Crystal record: CePt2Al2 (P4/nmm)

This crystal was derived from LaPd2Al2 (P4/nmm) by replacing Pd by Pt, then replacing La by Ce.

How was it computed?
PBEsol: plane-wave DFT (VASP), gave the structure
r2SCAN+SOC: meta-GGA DFT (VASP), at the PBEsol geometry
SevenNet-0: machine-learned potential, relaxed for itself

Computing times, on virtual CPUs of a shared Intel Xeon server
Method | k-points | One run
PBEsol (VASP) | 7×7×3 | 4.1 min on 2 CPUs
r2SCAN+SOC (VASP) | 7×7×3 | 6.1 min on 12 CPUs
r2SCAN (VASP) | 7×7×3 | 4.6 min on 4 CPUs
SevenNet-0 | n/a | under 1 s on 1 CPU
One run is the wall time to compute the 10-atom cell from scratch, at fixed geometry with those k-points, plus any analysis of its bands, orbitals and charges, which differs between methods.

Bulk CePt2Al2 was computed with parallel spins. At its relaxed geometry under PBEsol, one antiparallel start ends within 15 meV per magnetic atom, so the true order is left open.

Where are the atoms?
The crystal is tetragonal (P4/nmm). Its primitive cell in JSON:
{"lattice_angstrom": [[4.1816, 0.0, 0.0], [0.0, 4.1816, 0.0], [0.0, 0.0, 10.4873]], "species": ["Al", "Al", "Al", "Al", "Pt", "Pt", "Pt", "Pt", "Ce", "Ce"], "fractional": [[0.0, 0.0, 0.5], [0.5, 0.5, 0.5], [0.5, 0.0, 0.8698], [0.0, 0.5, 0.1302], [0.0, 0.0, 0.0], [0.5, 0.5, 0.0], [0.5, 0.0, 0.6356], [0.0, 0.5, 0.3644], [0.5, 0.0, 0.2536], [0.0, 0.5, 0.7464]]}

What does the calculation predict?
Method | Formation energy (eV/atom) | Spin moment per atom (μB) | Volume per atom (Å³) | Bulk modulus (GPa)
PBEsol | −1.019 | 0.12 | 18.34 | n/a
r2SCAN+SOC | n/a | 0.19 | n/a | n/a
SevenNet-0 | −1.093 | n/a | 18.98 | 116

It has no band gap in PBEsol, and the states at the Fermi level are mainly Ce f.

What is known of its stability?
At 0 K, SevenNet-0 finds no imaginary vibration in a supercell of 40 atoms.